Computed properties of Sb2S2Se (R3m)

The starting structure is that of Sb2SeTe2 (R3m), with Te replaced by S.

We optimised the atoms and lattice with plane-wave r2SCAN+D3(BJ) in VASP, keeping the symmetry. For comparison we relaxed it with the hybrid HSE06+D3(BJ) (VASP).

Computing times, on virtual CPUs of a shared Intel Xeon server
Method | k-points | One run
r2SCAN+D3(BJ) (VASP) | 8×8×8 | 95 s on 1 CPU
v2-sregTM (VASP) | 8×8×8 | 74 s on 1 CPU
r2SCAN+rVV10 (VASP) | 8×8×8 | 2.2 min on 1 CPU
M08-SO (VASP) | 4×4×4 | 5.6 min on 2 CPUs
HSE06+D3(BJ) (VASP) | 4×4×4 | 2.9 min on 6 CPUs
One run is the wall time to compute the 5-atom cell from scratch, at fixed geometry with those k-points, plus any analysis of its bands, orbitals and charges, which differs between methods. Semilocal runs correct the energies, forces and stresses of HSE06+D3(BJ) (VASP) for a coarse k-mesh, and a single run's time leaves them out.

Spin-orbit coupling is left out of the gap, though the crystal holds Sb. The formation energy's elemental references include the S8 molecule. A mobility here is the drift mobility that phonons alone allow, with no impurities, defects or alloy disorder; a Hall mobility can be 0.6 to 2 times that. It is from the Boltzmann equation at the r2SCAN+D3(BJ) geometry, with bands fitted to a separate HSE06 run and spin–orbit coupling added. The phonons and couplings are PBEsol's, as the program for them takes no meta-GGA. The phonons are adjusted to match the speeds of sound and zone-centre vibrations of r2SCAN+D3(BJ) (VASP), and PBEsol's permittivity is lowered by a rule tuned to measured ones. In tests with r2SCAN the mobility was 0.7 to 1.2 times the highest measured one for the purest crystals (Si, Ge, GaAs and InP). Across 33 crystals this ratio was typically 1.3, as it was with PBEsol, and between 0.8 and 5 in four cases out of five. A change of under about 10% can be numerical. For holes, two kinds of valley lie so close in energy that HSE06's usual error could change the mobility greatly. HSE06+D3(BJ) (VASP): In tests on layered crystals, this functional made a layer's own lattice about 1% too small, and put the layers about 3% too close. The HSE06+D3(BJ) k-mesh is coarse, which can put its gap about 0.05 eV off.

data_Sb2S2Se
_symmetry_space_group_name_H-M 'R3m'
_symmetry_Int_Tables_number 160
_cell_length_a 3.929
_cell_length_b 3.929
_cell_length_c 28.087
_cell_angle_alpha 90
_cell_angle_beta 90
_cell_angle_gamma 120
loop_
_atom_site_label
_atom_site_fract_x
_atom_site_fract_y
_atom_site_fract_z
S1 0 0 0.2188
S2 0 0 0.9983
Se1 0 0 0.7852
Sb1 0 0 0.6022
Sb2 0 0 0.3955

Method | Band gap (eV) | Formation energy (eV/atom) | Volume per atom (Å³) | Electron mobility at 300 K (mean over directions), in cm²/(V s)
r2SCAN+D3(BJ) | 0.48 | −0.300 | 25.04 | 290
HSE06+D3(BJ) | 0.49 | −0.295 | 23.62 | n/a

In r2SCAN+D3(BJ) the gap is direct. M08-SO typically makes a semiconductor's gap 1.7 eV too wide. The hybrid M08-SO in the program VASP disagrees on the band gap, giving 2.36 eV. Local-orbital PBEsol+D3(BJ) in the program SIESTA disagrees on the formation energy, giving −0.442 eV/atom.

A sample of this composition has been made, with a cell that fits Pnma (Moustafa et al., 2009).

At 0 K, r2SCAN+D3(BJ) finds no imaginary vibration at the zone centre.